Relaxed structures: CaTiO3

In CaTiO3, one Ca atom in 8 was replaced by Cu or Y. All runs used one cell of 40 atoms, in which the atoms and the lattice relaxed.

CaTiO3 (Pnma), relaxed in r2SCAN+D3(BJ)-ATM:
{"group": "Pnma", "cell": {"a": 5.439, "b": 7.606, "c": 5.349}, "sites": [["Ca", "4c", 0.0422, 0.25, 0.4912], ["O", "4c", 0.019, 0.75, 0.0773], ["O", "8d", 0.2096, 0.5405, 0.709], ["Ti", "4a", 0, 0, 0]]}

Cu substituting for Ca in CaTiO3 (Pnma), 1 in 8, spin-polarized, relaxed in r2SCAN:
40
Lattice="-5.4541 0 -5.3118 5.5117 0 -5.3704 0.0288 -7.5882 -5.3411" pbc="T T T"
Ti 0.08 -7.557 -15.978
O -0.965 -7.121 -14.391
Ti 2.695 -7.568 -13.36
Cu -0.381 -5.691 -13.237
O -0.024 -5.691 -11.294
Ca 3.032 -5.691 -10.69
Ti 0.015 -3.784 -10.663
Ca -2.462 -5.691 -10.587
O 0.155 -1.885 -10.257
O -3.726 -7.389 -9.62
O 1.69 -7.27 -9.606
O 1.69 -4.112 -9.606
O -3.726 -3.993 -9.62
O -1.027 -7.265 -9.166
O -1.027 -4.117 -9.166
O 4.489 -4.261 -9.08
O 2.969 -1.929 -8.462
O -2.514 -1.865 -8.433
Ca 0.257 -5.691 -8.038
Ti -2.816 -3.814 -7.99
Ti 2.699 -3.769 -8.005
Ca -0.237 -1.914 -7.931
O -2.722 -5.691 -7.645
O 2.647 -5.691 -7.582
O 1.202 -3.475 -6.929
O -4.219 -3.389 -6.879
O 1.264 -0.405 -6.908
O 3.952 -3.469 -6.489
O -1.531 -0.326 -6.459
O -1.513 -3.523 -6.41
O 3.97 -0.272 -6.439
O 0.029 -5.691 -5.768
Ca -2.95 -1.898 -5.371
Ca 2.533 -1.897 -5.4
Ti 0.022 -3.825 -5.296
Ti -0.014 -0.011 -5.322
O 0.126 -1.91 -4.916
Ti 2.67 -0.025 -2.664
Ca -0.266 -1.88 -2.59
O 1.173 -0.32 -1.588

Cu substituting for Ca in CaTiO3 (Pnma), 1 in 8, spin-polarized, relaxed in PBEsol:
40
Lattice="-5.4379 0 -5.2895 5.4902 0 -5.3426 0.0262 -7.5578 -5.3161" pbc="T T T"
Ti 0.08 -7.529 -15.911
O -0.976 -7.084 -14.325
Ti 2.685 -7.539 -13.295
Cu -0.393 -5.668 -13.165
O -0.031 -5.668 -11.244
Ca 3.032 -5.668 -10.635
Ti 0.017 -3.769 -10.615
Ca -2.444 -5.668 -10.535
O 0.15 -1.877 -10.2
O -3.715 -7.356 -9.584
O 1.68 -7.233 -9.564
O 1.68 -4.104 -9.564
O -3.715 -3.981 -9.584
O -1.03 -7.232 -9.117
O -1.03 -4.105 -9.117
O 4.462 -4.253 -9.036
O -2.505 -1.856 -8.404
O 2.959 -1.923 -8.43
Ca 0.26 -5.668 -8.008
Ti -2.805 -3.798 -7.952
Ti 2.692 -3.757 -7.966
Ca -0.245 -1.906 -7.893
O -2.718 -5.668 -7.601
O 2.618 -5.668 -7.533
O 1.188 -3.453 -6.896
O 1.254 -0.418 -6.87
O -4.21 -3.36 -6.844
O 3.931 -3.45 -6.455
O -1.516 -3.498 -6.382
O -1.533 -0.329 -6.429
O 3.948 -0.281 -6.409
O 0.015 -5.668 -5.753
Ca 2.517 -1.89 -5.374
Ti 0.028 -3.808 -5.279
Ca -2.947 -1.889 -5.347
Ti -0.009 -0.01 -5.299
O 0.124 -1.902 -4.884
Ti 2.666 -0.022 -2.65
Ca -0.271 -1.873 -2.577
O 1.162 -0.326 -1.58

Cu substituting for Ca in CaTiO3 (Pnma), 1 in 8, spin-polarized, relaxed in r2SCAN+D3(BJ)-ATM:
40
Lattice="-5.4385 0 -5.3007 5.4907 0 -5.3537 0.0261 -7.5721 -5.3272" pbc="T T T"
Ti 0.077 -7.542 -15.939
O -0.969 -7.105 -14.35
Ti 2.685 -7.553 -13.323
Cu -0.367 -5.679 -13.206
O -0.025 -5.679 -11.265
Ca 3.021 -5.679 -10.661
Ca -2.455 -5.679 -10.561
Ti 0.015 -3.776 -10.636
O 0.145 -1.881 -10.228
O -3.72 -7.372 -9.6
O 1.68 -7.254 -9.583
O 1.68 -4.104 -9.583
O -3.72 -3.986 -9.6
O -1.032 -7.247 -9.138
O -1.032 -4.111 -9.138
O 4.47 -4.254 -9.049
O -2.511 -1.861 -8.414
O 2.954 -1.925 -8.441
Ca 0.255 -5.679 -8.018
Ti -2.806 -3.805 -7.97
Ti 2.693 -3.763 -7.983
Ca -0.239 -1.91 -7.911
O -2.727 -5.679 -7.624
O 2.63 -5.679 -7.559
O 1.19 -3.467 -6.91
O -4.214 -3.379 -6.863
O 1.251 -0.407 -6.889
O 3.931 -3.463 -6.468
O -1.518 -3.515 -6.395
O -1.533 -0.324 -6.441
O 3.947 -0.271 -6.422
O 0.02 -5.679 -5.755
Ca -2.942 -1.894 -5.359
Ca 2.523 -1.892 -5.385
Ti 0.025 -3.816 -5.284
Ti -0.011 -0.01 -5.308
O 0.119 -1.905 -4.901
Ti 2.667 -0.023 -2.656
Ca -0.265 -1.876 -2.584
O 1.164 -0.319 -1.583

Y substituting for Ca in CaTiO3 (Pnma), 1 in 8, relaxed in r2SCAN:
40
Lattice="-5.4622 0 -5.3504 5.4722 0 -5.3606 0.005 -7.6285 -5.3555" pbc="T T T"
O -1.096 -7.274 -14.462
Y 0.309 -5.721 -13.452
Ti -2.724 -7.626 -13.372
O -0.102 -5.721 -11.21
Ca -2.469 -5.721 -10.662
Ca 2.977 -5.721 -10.654
Ti 0.01 -3.798 -10.707
O 0.119 -1.903 -10.298
O -3.898 -7.259 -9.562
O 1.596 -7.32 -9.6
O -3.898 -4.184 -9.562
O 1.596 -4.123 -9.6
O -1.139 -7.298 -9.15
O -1.139 -4.144 -9.15
O 4.366 -4.169 -9.112
O -2.615 -1.912 -8.457
O 2.852 -1.902 -8.462
Ca 0.265 -5.721 -8.082
Ti -2.7 -3.8 -8.035
Ti 2.738 -3.816 -8.022
Ca -0.226 -1.899 -7.987
O -2.878 -5.721 -7.597
O 2.639 -5.721 -7.618
O -4.34 -3.535 -6.939
O 1.152 -3.505 -6.911
O 1.127 -0.279 -6.944
O -1.592 -3.507 -6.46
O 3.873 -3.493 -6.467
O -1.594 -0.321 -6.462
O 3.875 -0.307 -6.465
O -0.116 -5.721 -5.775
Ti 0.003 -7.625 -5.375
Ti 0.003 -3.818 -5.375
Ca -2.973 -1.913 -5.407
Ca 2.494 -1.901 -5.412
Ti 0.005 -0.017 -5.352
O 0.114 -1.911 -4.943
Ti -2.705 -0.015 -2.679
Ca -0.231 -1.916 -2.632
O 1.147 -0.309 -1.555

Y substituting for Ca in CaTiO3 (Pnma), 1 in 8, relaxed in PBEsol:
40
Lattice="-5.4464 0 -5.3242 5.4562 0 -5.3342 0.0049 -7.5953 -5.3292" pbc="T T T"
O -1.089 -7.234 -14.389
Y 0.318 -5.696 -13.39
Ti -2.718 -7.594 -13.307
O -0.107 -5.696 -11.164
Ti 0.008 -3.782 -10.657
Ca -2.454 -5.696 -10.608
Ca 2.978 -5.696 -10.596
O 0.123 -1.894 -10.239
O 1.595 -7.281 -9.556
O 1.595 -4.112 -9.556
O -3.885 -7.217 -9.519
O -3.885 -4.176 -9.519
O -1.132 -7.258 -9.103
O 4.357 -4.158 -9.065
O -1.132 -4.135 -9.103
O -2.603 -1.904 -8.425
O 2.848 -1.894 -8.43
Ca 0.273 -5.696 -8.045
Ti -2.691 -3.784 -7.993
Ti 2.728 -3.799 -7.983
Ca -0.235 -1.891 -7.944
O 2.627 -5.696 -7.572
O -2.872 -5.696 -7.549
O -4.331 -3.514 -6.911
O 1.146 -3.483 -6.88
O 1.12 -0.284 -6.916
O -1.591 -3.484 -6.425
O 3.86 -3.468 -6.432
O -1.592 -0.329 -6.427
O 3.861 -0.314 -6.43
O -0.12 -5.696 -5.757
Ca -2.974 -1.906 -5.384
Ca 2.478 -1.892 -5.389
Ti 0.004 -7.591 -5.344
Ti 0.004 -3.802 -5.344
Ti 0.003 -0.016 -5.328
O 0.119 -1.903 -4.909
Ti -2.696 -0.013 -2.664
Ca -0.24 -1.907 -2.615
O 1.141 -0.315 -1.551

Y substituting for Ca in CaTiO3 (Pnma), 1 in 8, relaxed in r2SCAN+D3(BJ)-ATM:
40
Lattice="-5.4497 0 -5.3376 5.4601 0 -5.3483 0.0052 -7.6097 -5.3429" pbc="T T T"
O -1.091 -7.255 -14.428
Y 0.308 -5.707 -13.419
Ti -2.722 -7.608 -13.343
O -0.101 -5.707 -11.183
Ti 0.007 -3.788 -10.684
Ca -2.463 -5.707 -10.637
Ca 2.974 -5.707 -10.629
O 0.119 -1.898 -10.272
O 1.596 -7.301 -9.58
O 1.596 -4.114 -9.58
O -3.888 -7.24 -9.545
O -3.888 -4.174 -9.545
O -1.133 -7.278 -9.126
O 4.359 -4.159 -9.091
O -1.133 -4.136 -9.126
O -2.608 -1.907 -8.439
O 2.847 -1.897 -8.445
Ca 0.267 -5.707 -8.064
Ti -2.69 -3.79 -8.01
Ti 2.728 -3.806 -8.006
Ca -0.227 -1.894 -7.968
O -2.871 -5.707 -7.578
O 2.636 -5.707 -7.598
O -4.333 -3.525 -6.927
O 1.147 -3.495 -6.899
O 1.122 -0.28 -6.932
O -1.592 -3.497 -6.443
O 3.864 -3.482 -6.449
O -1.591 -0.323 -6.444
O 3.863 -0.308 -6.448
O -0.115 -5.707 -5.766
Ti 0.008 -7.605 -5.357
Ti 0.008 -3.81 -5.357
Ca -2.968 -1.908 -5.394
Ca 2.487 -1.897 -5.399
Ti 0.001 -0.017 -5.341
O 0.114 -1.907 -4.929
Ti -2.695 -0.015 -2.667
Ca -0.232 -1.911 -2.625
O 1.142 -0.31 -1.556
